Crystal record: Fe9Co2Ni (P4/mmm)

This crystal was modelled from Fe9Co2Pt (P4/mmm; itself made from Fe3Co by substitution) by replacing Pt by Ni.

How was it computed?
Structure relaxed by PBEsol in the program VASP. Also run on that structure: the hybrid HSEsol (our DFT code). Relaxed separately: r2SCAN (our DFT code).

Computing times, on virtual CPUs of a shared AMD EPYC server
Method | k-points | One run
PBEsol (VASP) | 7×7×4 | not given
r2SCAN (our DFT code) | 7×7×4 | 62 s on 1 CPU
HSEsol (our DFT code) | 7×7×4 | 55 s on 12 CPUs
PBEsol+DMFT (w2dynamics) | 10×10×4 | not given
One run is the wall time to compute the 12-atom cell from scratch, at fixed geometry with those k-points, plus any analysis of its bands, orbitals and charges, which differs between methods. DMFT's k-points and times are for primitive cells, which can have fewer atoms, and one run covers its bands and all the iterations of its loop.

The anisotropy is the energy with the spins across an axis, as a mean over such directions, less that with them along it. Here that axis is the crystal's main axis of symmetry. It is the spin-orbit part alone, with no dipolar or shape energy, for a perfectly ordered crystal at 0 K, from the magnetic force theorem on a finer k-mesh than the one listed (in the first method, 16×16×8). In tests on 17 metals, PBEsol gave the measured sign for 16, but came within a factor of two for only 10. HSEsol tends to make a metal's bands too wide and its moments too large, so a GGA is often nearer to measurement. HSEsol is HSE06's screened hybrid on PBEsol in place of PBE. The spins were started parallel, and another order may lie lower.

What does the calculation predict?
Property | Method and value
Formation energy (eV/atom) | PBEsol gives 0.003, r2SCAN gives −0.111
Spin moment per atom (μB) | PBEsol gives 2.21, HSEsol gives 2.48, r2SCAN gives 2.42
Volume per atom (Å³) | PBEsol gives 11.01, r2SCAN gives 11.52
Magnetocrystalline anisotropy (positive for an easy axis), in meV/atom | PBEsol gives −0.018, r2SCAN gives 0.011

It has no band gap in PBEsol, and the states at the Fermi level are mainly Fe d. It has none in HSEsol either. Dynamical mean-field theory (PBEsol+DMFT in w2dynamics; U = 7.3 eV and J = 0.88 eV on Co d; U = 6.6 eV and J = 0.82 eV on Fe d; U = 8.5 eV and J = 0.93 eV on Ni d) describes the paramagnet at 600 K. Such results depend on U and J. The paramagnet is a bad metal, in which d electrons of Fe scatter too strongly to form quasiparticles, so it has no mass enhancement. It has unscreened d moments of up to 2.0 μB.

What is known of its stability?
At 0 K, PBEsol in our DFT code finds no imaginary vibration at the zone centre.

Where are the atoms?
The crystal is tetragonal (P4/mmm). Its primitive cell in POSCAR format:
Fe9Co2Ni
1.0
3.9756 0 0
0 3.9756 0
0 0 8.3577
Fe Co Ni
9 2 1
Direct
0.5 0.5 0.6665
0.5 0 0.8315
0 0.5 0.8315
0.5 0.5 0
0.5 0 0.1685
0 0.5 0.1685
0.5 0.5 0.3335
0.5 0 0.5
0 0.5 0.5
0 0 0.6672
0 0 0.3328
0 0 0